Relaxed structures: MoReS4

Sheets with different numbers of (100) layers were taken from layered MoReS4, stacked as in the bulk. Indices refer to the conventional cell of the ordered crystal (Pc). On the hexagonal axes of the simpler crystal in which Mo and Re aren't told apart, (100) is of the type {0001}. Each sheet stands free in vacuum, and its atoms and in-plane lattice relaxed.

MoReS4 (Pc), relaxed in rev-vdW-DF2 (VASP):
{"group": "Pc", "cell": {"a": 6.404, "b": 6.34, "c": 5.45, "beta": 106.63}, "sites": [["Mo", "2a", 0.9994, 0.3858, 0.0059], ["Re", "2a", 0.999, 0.1443, 0.4919], ["S", "2a", 0.2465, 0.1201, 0.9181], ["S", "2a", 0.2656, 0.3766, 0.4215], ["S", "2a", 0.7334, 0.3769, 0.2423], ["S", "2a", 0.7521, 0.1204, 0.7523]]}

MoReS4 (Pc), relaxed in optB88-vdW (SIESTA):
{"group": "Pc", "cell": {"a": 6.424, "b": 6.436, "c": 5.525, "beta": 106.79}, "sites": [["Mo", "2a", 0.9994, 0.3855, 0.0059], ["Re", "2a", 0.999, 0.1453, 0.4917], ["S", "2a", 0.2459, 0.1194, 0.9177], ["S", "2a", 0.2649, 0.3767, 0.4214], ["S", "2a", 0.734, 0.377, 0.2429], ["S", "2a", 0.7527, 0.1196, 0.7525]]}

A sheet of MoReS4 (Pc), 1 layer, relaxed in r2SCAN+D3(BJ) (VASP):
12
Lattice="5.4516 0 0 0 6.3798 0 0 0 16.2654" pbc="T T F"
S 1.804 2.41 6.516
S 4.53 3.97 6.516
S 4.564 0.752 6.648
S 1.838 5.628 6.648
Re 2.683 0.948 8.134
Mo 0.027 2.464 8.134
Mo 2.753 3.915 8.134
Re 5.409 5.432 8.134
S 4.564 0.752 9.619
S 1.838 5.628 9.619
S 1.804 2.41 9.751
S 4.53 3.97 9.751

A sheet of MoReS4 (Pc), 1 layer, relaxed in rev-vdW-DF2 (VASP):
12
Lattice="5.4225 0 0 0 6.358 0 0 0 16.2654" pbc="T T F"
S 1.794 2.404 6.488
S 4.506 3.954 6.488
S 4.541 0.753 6.63
S 1.83 5.605 6.63
Re 2.663 0.95 8.134
Mo 0.029 2.462 8.134
Mo 2.74 3.896 8.134
Re 5.374 5.408 8.134
S 4.541 0.753 9.637
S 1.83 5.605 9.637
S 1.794 2.404 9.779
S 4.506 3.954 9.779

A sheet of MoReS4 (Pc), 1 layer, relaxed in optB88-vdW (SIESTA):
12
Lattice="5.4952 0 0 0 6.4349 0 0 0 16.2654" pbc="T T F"
S 1.821 2.431 6.485
S 4.569 4.003 6.485
S 4.598 0.76 6.623
S 1.851 5.674 6.623
Re 2.698 0.96 8.134
Mo 0.032 2.489 8.134
Mo 2.78 3.946 8.134
Re 5.446 5.475 8.134
S 4.598 0.76 9.644
S 1.851 5.674 9.644
S 1.821 2.431 9.782
S 4.569 4.003 9.782

A sheet of MoReS4 (Pc), 2 layers, relaxed in r2SCAN+D3(BJ) (VASP):
24
Lattice="5.4584 0 0 0 6.374 0 0 0 22.4049" pbc="T T F"
S 1.81 2.404 6.508
S 4.539 3.97 6.508
S 4.565 0.756 6.634
S 1.836 5.617 6.634
Re 2.688 0.933 8.121
Mo 0.029 2.459 8.119
Mo 2.758 3.915 8.119
Re 5.417 5.441 8.121
S 4.567 0.758 9.612
S 1.838 5.616 9.612
S 1.811 2.404 9.73
S 4.54 3.97 9.73
S 3.643 2.405 12.675
S 0.913 3.969 12.675
S 0.941 0.754 12.796
S 3.67 5.62 12.796
Re 4.521 0.939 14.287
Mo 1.862 2.459 14.287
Mo 4.591 3.915 14.287
Re 1.792 5.435 14.287
S 0.941 0.754 15.772
S 3.67 5.62 15.772
S 3.641 2.407 15.899
S 0.912 3.967 15.899

A sheet of MoReS4 (Pc), 2 layers, relaxed in rev-vdW-DF2 (VASP):
24
Lattice="5.4373 0 0 0 6.3464 0 0 0 22.4049" pbc="T T F"
S 1.806 2.394 6.482
S 4.525 3.952 6.482
S 4.55 0.76 6.615
S 1.831 5.587 6.615
Re 2.676 0.929 8.121
Mo 0.036 2.454 8.119
Mo 2.755 3.892 8.119
Re 5.394 5.418 8.121
S 4.552 0.761 9.637
S 1.833 5.586 9.637
S 1.807 2.394 9.759
S 4.526 3.953 9.759
S 3.627 2.395 12.646
S 0.909 3.951 12.646
S 0.933 0.757 12.77
S 3.652 5.59 12.77
Re 4.496 0.933 14.288
Mo 1.856 2.452 14.287
Mo 4.574 3.894 14.287
Re 1.777 5.413 14.288
S 0.933 0.757 15.792
S 3.652 5.589 15.792
S 3.625 2.398 15.925
S 0.906 3.949 15.925

A sheet of MoReS4 (Pc), 2 layers, relaxed in optB88-vdW (SIESTA):
24
Lattice="5.5116 0 0 0 6.4366 0 0 0 22.4049" pbc="T T F"
S 1.834 2.429 6.483
S 4.59 4.008 6.483
S 4.61 0.765 6.615
S 1.854 5.671 6.615
Re 2.712 0.946 8.126
Mo 0.038 2.485 8.122
Mo 2.794 3.951 8.122
Re 5.467 5.491 8.126
S 4.613 0.768 9.641
S 1.857 5.669 9.641
S 1.834 2.429 9.762
S 4.59 4.008 9.762
S 3.678 2.429 12.643
S 0.922 4.007 12.643
S 0.944 0.764 12.766
S 3.7 5.673 12.766
Re 4.556 0.95 14.283
Mo 1.881 2.484 14.284
Mo 4.637 3.952 14.284
Re 1.8 5.487 14.283
S 0.944 0.763 15.792
S 3.699 5.673 15.792
S 3.676 2.431 15.924
S 0.921 4.005 15.924
